CsNaAsH (P3m1)

The starting structure is a calculated one from the Alexandria database (agm005180796).

Structure relaxed by r2SCAN in the program VASP. Also run on that structure: the hybrid HSE06 (VASP).

Computing times, on virtual CPUs of a shared Intel Xeon server
Method | k-points | One run
r2SCAN (VASP) | 6×6×6 | not given
MS2 (GPAW) | 6×6×6 | 88 s on 2 CPUs
HSE06 (VASP) | 3×3×3 | not given
DSH (VASP) | 3×3×3 | not given
RPA@r2SCAN (VASP) | n/a | not given
One run is the wall time to compute the 4-atom cell from scratch, at fixed geometry with those k-points, plus any analysis of its bands, orbitals and charges, which differs between methods. One run of DSH (VASP) leaves out the run for its permittivity. The RPA's time for a cell covers about twenty starts of its program, on the primitive cell and several k-meshes, which count as one run.

A mobility here is the drift mobility that phonons alone allow, with no impurities, defects or alloy disorder; a Hall mobility can be 0.6 to 2 times that. It is from the Boltzmann equation at the r2SCAN geometry, with bands fitted to a separate HSE06 run and spin–orbit coupling added. The phonons and couplings are PBEsol's, as the program for them takes no meta-GGA. The phonons are adjusted to match the speeds of sound and zone-centre vibrations of r2SCAN (VASP), and PBEsol's permittivity is lowered by a rule tuned to measured ones. In tests with r2SCAN the mobility was 0.7 to 1.2 times the highest measured one for the purest crystals (Si, Ge, GaAs and InP). Across 33 crystals this ratio was typically 1.3, as it was with PBEsol, and between 0.8 and 5 in four cases out of five. A change of under about 10% can be numerical.

data_CsNaAsH
_symmetry_space_group_name_H-M 'P3m1'
_symmetry_Int_Tables_number 156
_cell_length_a 5.225
_cell_length_b 5.225
_cell_length_c 4.944
_cell_angle_alpha 90
_cell_angle_beta 90
_cell_angle_gamma 120
loop_
_atom_site_label
_atom_site_fract_x
_atom_site_fract_y
_atom_site_fract_z
H1 0 0 0.8045
Na1 0.6667 0.3333 0.4945
As1 0 0 0.4927
Cs1 0.3333 0.6667 0.9995

At 0 K, r2SCAN finds no imaginary vibration at the zone centre. The RPA's numerical error is about 5 meV per atom in a crystal with a clear gap and 15 in one without, or at times three times that, so it doesn't resolve smaller differences. In RPA@r2SCAN (VASP), at the r2SCAN geometry, this crystal's formation energy from the elements is −0.453 eV/atom.

Property | Method and value
Band gap (eV) | r2SCAN gives 1.26, HSE06 gives 1.61
Formation energy (eV/atom) | r2SCAN gives −0.467
Volume per atom (Å³) | r2SCAN gives 29.22
Electron mobility at 300 K (mean over directions), in cm²/(V s) | r2SCAN gives 89.1

In r2SCAN the gap is indirect; the valence edge is mainly As p. AK13 in the program VASP disagrees on the band gap, giving 3.27 eV. LDA+SOC in the program GPAW disagrees on the band gap, giving 0.59 eV.